Relaxed structures: TiS2

One point defect at a time was put into strained TiS2: Ti vacancy; S interstitial; Ti interstitial. The perfect cell has 27 atoms. Its lattice was held, and the atoms relaxed.

A neutral Ti vacancy in TiS2 (P-3m1), under +1.5% of biaxial strain in the (0001) plane, 27-atom cell, relaxed in PBE+D3(BJ) (VASP):
{"group": "R-3m", "cell": {"a": 10.235, "c": 16.432}, "sites": [["S", "18h", 0.108, 0.554, 0.7472], ["S", "18h", 0.1098, 0.2196, 0.7525], ["S", "18h", 0.1107, 0.2215, 0.4204], ["Ti", "6c", 0, 0, 0.3351], ["Ti", "18f", 0, 0.3306, 0]]}
